Relaxed structures: Mg5SSe4

In Mg5SSe4, every Mg atom was replaced by Ca or Ba. Each began in the structure of Mg5SSe4, and the atoms and the lattice relaxed within its symmetry.

Mg5SSe4 (Immm), relaxed in LDA (SIESTA):
{"group": "Immm", "cell": {"a": 3.801, "b": 5.378, "c": 19.012}, "sites": [["Mg", "2a", 0, 0, 0], ["Mg", "4i", 0, 0, 0.2018], ["Mg", "4i", 0, 0, 0.4058], ["S", "2d", 0, 0.5, 0], ["Se", "4j", 0, 0.5, 0.1975], ["Se", "4j", 0, 0.5, 0.4006]]}

Ba5SSe4 (Immm), relaxed in LDA (SIESTA):
{"group": "Immm", "cell": {"a": 4.554, "b": 6.448, "c": 22.79}, "sites": [["Ba", "2a", 0, 0, 0], ["Ba", "4i", 0, 0, 0.2008], ["Ba", "4i", 0, 0, 0.4036], ["S", "2d", 0, 0.5, 0], ["Se", "4j", 0, 0.5, 0.1982], ["Se", "4j", 0, 0.5, 0.4001]]}
